Ru4RhAl5 (P4/m)

The starting structure is that of RuAl (Pm-3m), with 1/5 of the Ru replaced by Rh in one ordered arrangement.

We optimised the atoms and lattice with plane-wave r2SCAN, keeping the symmetry. We then ran the hybrid HSE06 on the result. For comparison we relaxed it with PBEsol.

Computing times, on virtual CPUs of a shared AMD EPYC server
Method | k-points | One run
r2SCAN | 5×5×10 | 44 s on 1 CPU
PBEsol | 5×5×10 | 24 s on 1 CPU
r2SCAN+SOC | 5×5×10 | 84 s on 1 CPU
HSE06 | 5×5×10 | 92 s on 4 CPUs
One run is the wall time to compute the 10-atom cell from scratch, at fixed geometry with those k-points, plus any analysis of its bands, orbitals and charges, which differs between methods.

The resistivity is only the part that phonons cause in a perfect, ordered crystal, by the Boltzmann equation with harmonic phonons and no thermal expansion. In tests, half of 74 compounds measured 1.1 to 2 times r2SCAN's value, or 1.2 to 2.1 times PBEsol's, in part from their defects. A quarter measured more, carbides often several times as much, and a few about a third less than was computed. The mean over directions is the inverse of the mean conductivity, and is near a polycrystal's value. HSE06 tends to make a metal's bands too wide and its moments too large, so a GGA is often nearer to measurement. The density of states is a broadened average over interpolated bands, and can be 20% or more from the value at the Fermi level itself.

The crystal is tetragonal (P4/m). Its primitive cell in POSCAR format:
Ru4RhAl5
1.0
6.6734 0 0
0 6.6734 0
0 0 2.9729
Al Ru Rh
5 4 1
Direct
0.1004 0.6972 0
0.3028 0.1004 0
0.5 0.5 0
0.6972 0.8996 0
0.8996 0.3028 0
0.1998 0.3985 0.5
0.3985 0.8002 0.5
0.6015 0.1998 0.5
0.8002 0.6015 0.5
0 0 0.5

Formation energy (eV/atom): r2SCAN gives −0.825, PBEsol gives −0.738
Volume per atom (Å³): r2SCAN gives 13.24, PBEsol gives 13.16
Resistivity from phonons at 300 K (mean over directions), in μΩ cm: r2SCAN gives 9.40, PBEsol gives 9.32
Bulk modulus (GPa): PBEsol gives 219
Density of states at E_F (states/eV per atom): r2SCAN gives 0.66, HSE06 gives 0.50, PBEsol gives 0.69

It has no band gap in r2SCAN, and the states at the Fermi level are mainly Ru d. It has none in HSE06 either.

At 0 K, r2SCAN finds no imaginary vibration in a supercell of 160 atoms.